Mn3Ni3AsP2 (P-6)

The starting structure is that of MnNiP (P-62m), with 1/3 of the P replaced by As in one ordered arrangement.

Structure relaxed by PBE in a DFT program. Also run on that structure: r2SCAN. Relaxed separately: the machine-learned potential SevenNet-l3i5.

Computing times, on virtual CPUs of a shared Intel Xeon (Granite Rapids) server
Method | k-points | One run
PBE | 6×6×9 | 2.1 min on 2 CPUs
r2SCAN | 6×6×9 | 3.2 min on 2 CPUs
SevenNet-l3i5 | n/a | under 1 s on 1 CPU
One run is the wall time to compute the 9-atom cell from scratch, at fixed geometry with those k-points, plus any analysis of its bands, orbitals and charges, which differs between methods.

The density of states is a broadened average over interpolated bands, and can be 20% or more from the value at the Fermi level itself. The formation energy's elemental references include antiferromagnetic fcc Mn and orthorhombic P. Bulk Mn3Ni3AsP2 was computed with parallel spins. At its relaxed geometry under PBE, the lower of two antiparallel starts ends about 25 meV per magnetic atom lower, so the moment, gap and stability given are not the ground state's.

The crystal is hexagonal, P-6 (No. 174), with a = 5.958 Å, c = 3.491 Å. Its sites are P 1e (2/3, 1/3, 0), 1d (1/3, 2/3, 1/2); Mn 3j (0.2813, 0.3554, 0); Ni 3k (0.4170, 0.0776, 1/2); As 1b (0, 0, 1/2).

Property | PBE | SevenNet-l3i5 | r2SCAN
Formation energy (eV/atom) | −0.461 | −0.496 | n/a
Spin moment per atom (μB) | 0.81 | n/a | 1.12
Volume per atom (Å³) | 11.93 | 11.93 | n/a
Bulk modulus (GPa) | n/a | 163 | n/a
Density of states at E_F (states/eV per atom) | 0.67 | n/a | 0.58

It has no band gap in PBE, and the states at the Fermi level are mainly Mn d and Ni d.

At 0 K, SevenNet-l3i5 finds no imaginary vibration in a supercell of 72 atoms.